Relaxed structures: Hf2NbAg

One point defect at a time was put into Hf2NbAg: Nb vacancy; Hf-on-Nb antisite; Hf vacancy. The perfect cell has 32 atoms. Its lattice was held, and the atoms relaxed.

Hf2NbAg (P4/mmm), relaxed in PBEsol:
{"group": "P4/mmm", "cell": {"a": 3.368, "c": 6.758}, "sites": [["Ag", "1d", 0.5, 0.5, 0.5], ["Hf", "2g", 0, 0, 0.2397], ["Nb", "1c", 0.5, 0.5, 0]]}

A neutral Nb vacancy in Hf2NbAg (P4/mmm), 32-atom cell, relaxed in r2SCAN:
{"group": "I4/mmm", "cell": {"a": 9.57, "c": 13.794}, "sites": [["Ag", "4d", 0, 0.5, 0.25], ["Ag", "4e", 0, 0, 0.253], ["Ag", "8f", 0.25, 0.25, 0.25], ["Hf", "16n", 0, 0.2413, 0.1151], ["Hf", "16n", 0, 0.2516, 0.3789], ["Nb", "2b", 0, 0, 0.5], ["Nb", "4c", 0, 0.5, 0], ["Nb", "8h", 0.2467, 0.2467, 0.5]]}

A neutral Nb vacancy in Hf2NbAg (P4/mmm), 32-atom cell, relaxed in PBEsol:
{"group": "I4/mmm", "cell": {"a": 9.525, "c": 13.516}, "sites": [["Ag", "4d", 0, 0.5, 0.25], ["Ag", "4e", 0, 0, 0.2537], ["Ag", "8f", 0.25, 0.25, 0.25], ["Hf", "16n", 0, 0.2412, 0.1157], ["Hf", "16n", 0, 0.2521, 0.379], ["Nb", "2b", 0, 0, 0.5], ["Nb", "4c", 0, 0.5, 0], ["Nb", "8h", 0.247, 0.247, 0.5]]}

A neutral Hf-on-Nb antisite in Hf2NbAg (P4/mmm), 32-atom cell, relaxed in r2SCAN:
{"group": "I4/mmm", "cell": {"a": 9.57, "c": 13.794}, "sites": [["Ag", "4d", 0, 0.5, 0.25], ["Ag", "4e", 0, 0, 0.2495], ["Ag", "8f", 0.25, 0.25, 0.25], ["Hf", "2a", 0, 0, 0], ["Hf", "16n", 0, 0.2495, 0.3819], ["Hf", "16n", 0, 0.2549, 0.1237], ["Nb", "2b", 0, 0, 0.5], ["Nb", "4c", 0, 0.5, 0], ["Nb", "8h", 0.2453, 0.2453, 0]]}

A neutral Hf-on-Nb antisite in Hf2NbAg (P4/mmm), 32-atom cell, relaxed in PBEsol:
{"group": "I4/mmm", "cell": {"a": 9.525, "c": 13.516}, "sites": [["Ag", "4d", 0, 0.5, 0.25], ["Ag", "4e", 0, 0, 0.2492], ["Ag", "8f", 0.25, 0.25, 0.25], ["Hf", "2a", 0, 0, 0], ["Hf", "16n", 0, 0.2496, 0.3812], ["Hf", "16n", 0, 0.2549, 0.1228], ["Nb", "2b", 0, 0, 0.5], ["Nb", "4c", 0, 0.5, 0], ["Nb", "8h", 0.2468, 0.2468, 0]]}

A neutral Hf vacancy in Hf2NbAg (P4/mmm), 32-atom cell, relaxed in r2SCAN:
{"group": "I4mm", "cell": {"a": 9.57, "c": 13.794}, "sites": [["Ag", "8d", 0, 0.2495, 0.7487], ["Ag", "8d", 0, 0.2503, 0.2488], ["Hf", "2a", 0, 0, 0.3767], ["Hf", "2a", 0, 0, 0.6125], ["Hf", "2a", 0, 0, 0.8676], ["Hf", "4b", 0, 0.5, 0.1182], ["Hf", "4b", 0, 0.5, 0.3807], ["Hf", "8c", 0.2443, 0.2443, 0.6211], ["Hf", "8c", 0.2445, 0.2445, 0.8824], ["Nb", "8d", 0, 0.2298, 0.0091], ["Nb", "8d", 0, 0.2523, 0.4963]]}

A neutral Hf vacancy in Hf2NbAg (P4/mmm), 32-atom cell, relaxed in PBEsol:
{"group": "I4mm", "cell": {"a": 9.525, "c": 13.516}, "sites": [["Ag", "8d", 0, 0.2466, 0.2481], ["Ag", "8d", 0, 0.249, 0.7489], ["Hf", "2a", 0, 0, 0.3775], ["Hf", "2a", 0, 0, 0.6138], ["Hf", "2a", 0, 0, 0.8693], ["Hf", "4b", 0, 0.5, 0.1185], ["Hf", "4b", 0, 0.5, 0.3796], ["Hf", "8c", 0.2454, 0.2454, 0.8821], ["Hf", "8c", 0.2456, 0.2456, 0.6216], ["Nb", "8d", 0, 0.2333, 0.0081], ["Nb", "8d", 0, 0.2526, 0.497]]}
